Relaxed structures: Fe2Ni

Films of Fe2Ni with (10-10) faces were cut to different thicknesses. Each has the bulk's composition, and bare surfaces. Indices refer to the conventional cell of the ordered crystal (P-3m1). On the cubic axes of the simpler crystal in which Fe and Ni aren't told apart, (10-10) is of the type {211}. The in-plane lattice was held at the bulk's, and all atoms relaxed.

Fe2Ni (P-3m1), spin-polarized, relaxed in LDA (Quantum ESPRESSO):
{"group": "P-3m1", "cell": {"a": 3.9, "c": 2.373}, "sites": [["Fe", "2d", "1/3", "2/3", 0.3618], ["Ni", "1a", 0, 0, 0]]}

The (10-10) surface of Fe2Ni (P-3m1), 10.1 Å film, spin-polarized, relaxed in LDA (Quantum ESPRESSO):
9
Lattice="3.9002 0 0 0 2.3731 0 0 0 21.9819" pbc="T T F"
Fe 0 1.408 6.593
Ni 1.95 0.037 7.51
Fe 0 0.809 8.752
Fe 1.95 1.583 9.838
Ni 0 0 10.991
Fe 1.95 0.79 12.143
Fe 0 1.564 13.23
Ni 1.95 2.336 14.472
Fe 0 0.965 15.389

The (10-10) surface of Fe2Ni (P-3m1), 13.5 Å film, spin-polarized, relaxed in LDA (Quantum ESPRESSO):
12
Lattice="3.9002 0 0 0 2.3731 0 0 0 25.3502" pbc="T T F"
Fe 0 1.469 6.623
Ni 1.95 0.119 7.504
Fe 0 0.84 8.783
Fe 1.95 1.634 9.811
Ni 0 2.338 11.028
Fe 1.95 0.889 12.08
Fe 0 1.484 13.27
Ni 1.95 0.035 14.322
Fe 0 0.739 15.539
Fe 1.95 1.534 16.567
Ni 0 2.254 17.846
Fe 1.95 0.904 18.727

The (10-10) surface of Fe2Ni (P-3m1), 16.8 Å film, spin-polarized, relaxed in LDA (Quantum ESPRESSO):
15
Lattice="3.9002 0 0 0 2.3731 0 0 0 28.7184" pbc="T T F"
Fe 0 1.426 6.592
Ni 1.95 0.065 7.49
Fe 0 0.808 8.754
Fe 1.95 1.587 9.806
Ni 0 2.337 10.996
Fe 1.95 0.848 12.086
Fe 0 1.501 13.235
Ni 1.95 0 14.359
Fe 0 0.872 15.483
Fe 1.95 1.525 16.632
Ni 0 0.036 17.723
Fe 1.95 0.786 18.913
Fe 0 1.565 19.965
Ni 1.95 2.308 21.228
Fe 0 0.947 22.126
